Relaxed structures: Cu2O

In Cu2O, a fraction x of the O atoms was replaced by Se. Every composition used one cell of 12 atoms with 4 of these sites, and the atoms and the lattice relaxed.

Cu2O (Pn-3m), relaxed in r2SCAN+D4 (our DFT code):
{"group": "Pn-3m", "origin": 2, "cell": {"a": 4.231}, "sites": [["Cu", "4c", 0, 0, 0.5], ["O", "2a", 0.25, 0.25, 0.25]]}

Cu2O (Pn-3m), relaxed in r2SCAN0 (our DFT code):
{"group": "Pn-3m", "origin": 2, "cell": {"a": 4.25}, "sites": [["Cu", "4c", 0, 0, 0.5], ["O", "2a", 0.25, 0.25, 0.25]]}

Cu2O (Pn-3m), relaxed in BLYP (SIESTA):
{"group": "Pn-3m", "origin": 2, "cell": {"a": 4.363}, "sites": [["Cu", "4c", 0, 0, 0.5], ["O", "2a", 0.25, 0.25, 0.25]]}

Cu8SeO3 (F-43m), unstable to distortion according to a learned potential, relaxed in PBEsol (our DFT code):
{"group": "F-43m", "cell": {"a": 8.942}, "sites": [["Cu", "16e", 0.125, 0.125, 0.375], ["Cu", "16e", 0.1364, 0.1364, 0.8636], ["O", "4b", 0, 0, 0.5], ["O", "4c", 0.25, 0.25, 0.25], ["O", "4d", 0.25, 0.25, 0.75], ["Se", "4a", 0, 0, 0]]}

Cu8SeO3 (F-43m), unstable to distortion according to a learned potential, relaxed in r2SCAN (our DFT code):
{"group": "F-43m", "cell": {"a": 8.994}, "sites": [["Cu", "16e", 0.125, 0.125, 0.375], ["Cu", "16e", 0.1365, 0.1365, 0.8635], ["O", "4b", 0, 0, 0.5], ["O", "4c", 0.25, 0.25, 0.25], ["O", "4d", 0.25, 0.25, 0.75], ["Se", "4a", 0, 0, 0]]}

Cu8SeO3 (F-43m), unstable to distortion according to a learned potential, relaxed in LDA (Quantum ESPRESSO):
{"group": "F-43m", "cell": {"a": 8.824}, "sites": [["Cu", "16e", 0.125, 0.125, 0.375], ["Cu", "16e", 0.1363, 0.1363, 0.8637], ["O", "4b", 0, 0, 0.5], ["O", "4c", 0.25, 0.25, 0.25], ["O", "4d", 0.25, 0.25, 0.75], ["Se", "4a", 0, 0, 0]]}

Cu8SeO3 (F-43m), unstable to distortion according to a learned potential, relaxed in vdW-DF3-opt1 (Quantum ESPRESSO):
{"group": "F-43m", "cell": {"a": 8.965}, "sites": [["Cu", "16e", 0.125, 0.125, 0.375], ["Cu", "16e", 0.1363, 0.1363, 0.8637], ["O", "4b", 0, 0, 0.5], ["O", "4c", 0.25, 0.25, 0.25], ["O", "4d", 0.25, 0.25, 0.75], ["Se", "4a", 0, 0, 0]]}

Cu8SeO3 (F-43m), unstable to distortion according to a learned potential, relaxed in r2SCAN+D4 (our DFT code):
{"group": "F-43m", "cell": {"a": 8.96}, "sites": [["Cu", "16e", 0.125, 0.125, 0.375], ["Cu", "16e", 0.1364, 0.1364, 0.8636], ["O", "4b", 0, 0, 0.5], ["O", "4c", 0.25, 0.25, 0.25], ["O", "4d", 0.25, 0.25, 0.75], ["Se", "4a", 0, 0, 0]]}

Cu8SeO3 (F-43m), unstable to distortion according to a learned potential, relaxed in r2SCAN0 (our DFT code):
{"group": "F-43m", "cell": {"a": 9.017}, "sites": [["Cu", "16e", 0.125, 0.125, 0.375], ["Cu", "16e", 0.1365, 0.1365, 0.8635], ["O", "4b", 0, 0, 0.5], ["O", "4c", 0.25, 0.25, 0.25], ["O", "4d", 0.25, 0.25, 0.75], ["Se", "4a", 0, 0, 0]]}

Cu4SeO (P-43m), relaxed in HSE06 (our DFT code):
{"group": "P-43m", "cell": {"a": 4.748}, "sites": [["Cu", "4e", 0.2744, 0.2744, 0.7256], ["O", "1b", 0.5, 0.5, 0.5], ["Se", "1a", 0, 0, 0]]}

Cu4SeO (P-43m), relaxed in r2SCAN (our DFT code):
{"group": "P-43m", "cell": {"a": 4.696}, "sites": [["Cu", "4e", 0.2741, 0.2741, 0.7259], ["O", "1b", 0.5, 0.5, 0.5], ["Se", "1a", 0, 0, 0]]}

Cu4SeO (P-43m), relaxed in LDA (Quantum ESPRESSO):
{"group": "P-43m", "cell": {"a": 4.604}, "sites": [["Cu", "4e", 0.2738, 0.2738, 0.7262], ["O", "1b", 0.5, 0.5, 0.5], ["Se", "1a", 0, 0, 0]]}

Cu4SeO (P-43m), relaxed in vdW-DF3-opt1 (Quantum ESPRESSO):
{"group": "P-43m", "cell": {"a": 4.677}, "sites": [["Cu", "4e", 0.2736, 0.2736, 0.7264], ["O", "1b", 0.5, 0.5, 0.5], ["Se", "1a", 0, 0, 0]]}

Cu4SeO (P-43m), relaxed in r2SCAN+D4 (our DFT code):
{"group": "P-43m", "cell": {"a": 4.677}, "sites": [["Cu", "4e", 0.2739, 0.2739, 0.7261], ["O", "1b", 0.5, 0.5, 0.5], ["Se", "1a", 0, 0, 0]]}

Cu4SeO (P-43m), relaxed in r2SCAN0 (our DFT code):
{"group": "P-43m", "cell": {"a": 4.713}, "sites": [["Cu", "4e", 0.2744, 0.2744, 0.7256], ["O", "1b", 0.5, 0.5, 0.5], ["Se", "1a", 0, 0, 0]]}

Cu4SeO (P-43m), relaxed in BLYP (SIESTA):
{"group": "P-43m", "cell": {"a": 4.856}, "sites": [["Cu", "4e", 0.2757, 0.2757, 0.7243], ["O", "1b", 0.5, 0.5, 0.5], ["Se", "1a", 0, 0, 0]]}

Cu8Se3O (F-43m), unstable to distortion according to a learned potential, relaxed in HSE06 (our DFT code):
{"group": "F-43m", "cell": {"a": 10.06}, "sites": [["Cu", "16e", 0.125, 0.125, 0.375], ["Cu", "16e", 0.1385, 0.1385, 0.8615], ["O", "4d", 0.25, 0.25, 0.75], ["Se", "4a", 0, 0, 0], ["Se", "4b", 0, 0, 0.5], ["Se", "4c", 0.25, 0.25, 0.25]]}

Cu8Se3O (F-43m), unstable to distortion according to a learned potential, relaxed in PBEsol (our DFT code):
{"group": "F-43m", "cell": {"a": 9.87}, "sites": [["Cu", "16e", 0.125, 0.125, 0.375], ["Cu", "16e", 0.1381, 0.1381, 0.8619], ["O", "4d", 0.25, 0.25, 0.75], ["Se", "4a", 0, 0, 0], ["Se", "4b", 0, 0, 0.5], ["Se", "4c", 0.25, 0.25, 0.25]]}

Cu8Se3O (F-43m), unstable to distortion according to a learned potential, relaxed in r2SCAN (our DFT code):
{"group": "F-43m", "cell": {"a": 9.936}, "sites": [["Cu", "16e", 0.125, 0.125, 0.375], ["Cu", "16e", 0.1384, 0.1384, 0.8616], ["O", "4d", 0.25, 0.25, 0.75], ["Se", "4a", 0, 0, 0], ["Se", "4b", 0, 0, 0.5], ["Se", "4c", 0.25, 0.25, 0.25]]}

Cu8Se3O (F-43m), unstable to distortion according to a learned potential, relaxed in LDA (Quantum ESPRESSO):
{"group": "F-43m", "cell": {"a": 9.732}, "sites": [["Cu", "16e", 0.125, 0.125, 0.375], ["Cu", "16e", 0.138, 0.138, 0.862], ["O", "4d", 0.25, 0.25, 0.75], ["Se", "4a", 0, 0, 0], ["Se", "4b", 0, 0, 0.5], ["Se", "4c", 0.25, 0.25, 0.25]]}

Cu8Se3O (F-43m), unstable to distortion according to a learned potential, relaxed in vdW-DF3-opt1 (Quantum ESPRESSO):
{"group": "F-43m", "cell": {"a": 9.886}, "sites": [["Cu", "16e", 0.125, 0.125, 0.375], ["Cu", "16e", 0.1379, 0.1379, 0.8621], ["O", "4d", 0.25, 0.25, 0.75], ["Se", "4a", 0, 0, 0], ["Se", "4b", 0, 0, 0.5], ["Se", "4c", 0.25, 0.25, 0.25]]}

Cu8Se3O (F-43m), unstable to distortion according to a learned potential, relaxed in r2SCAN+D4 (our DFT code):
{"group": "F-43m", "cell": {"a": 9.893}, "sites": [["Cu", "16e", 0.125, 0.125, 0.375], ["Cu", "16e", 0.1382, 0.1382, 0.8618], ["O", "4d", 0.25, 0.25, 0.75], ["Se", "4a", 0, 0, 0], ["Se", "4b", 0, 0, 0.5], ["Se", "4c", 0.25, 0.25, 0.25]]}

Cu8Se3O (F-43m), unstable to distortion according to a learned potential, relaxed in r2SCAN0 (our DFT code):
{"group": "F-43m", "cell": {"a": 9.98}, "sites": [["Cu", "16e", 0.125, 0.125, 0.375], ["Cu", "16e", 0.1386, 0.1386, 0.8614], ["O", "4d", 0.25, 0.25, 0.75], ["Se", "4a", 0, 0, 0], ["Se", "4b", 0, 0, 0.5], ["Se", "4c", 0.25, 0.25, 0.25]]}

Cu2Se (Pn-3m), relaxed in LDA (Quantum ESPRESSO):
{"group": "Pn-3m", "origin": 2, "cell": {"a": 5.07}, "sites": [["Cu", "4c", 0, 0, 0.5], ["Se", "2a", 0.25, 0.25, 0.25]]}

Cu2Se (Pn-3m), relaxed in vdW-DF3-opt1 (Quantum ESPRESSO):
{"group": "Pn-3m", "origin": 2, "cell": {"a": 5.149}, "sites": [["Cu", "4c", 0, 0, 0.5], ["Se", "2a", 0.25, 0.25, 0.25]]}

Cu2Se (Pn-3m), relaxed in r2SCAN+D4 (our DFT code):
{"group": "Pn-3m", "origin": 2, "cell": {"a": 5.154}, "sites": [["Cu", "4c", 0, 0, 0.5], ["Se", "2a", 0.25, 0.25, 0.25]]}

Cu2Se (Pn-3m), relaxed in BLYP (SIESTA):
{"group": "Pn-3m", "origin": 2, "cell": {"a": 5.381}, "sites": [["Cu", "4c", 0, 0, 0.5], ["Se", "2a", 0.25, 0.25, 0.25]]}
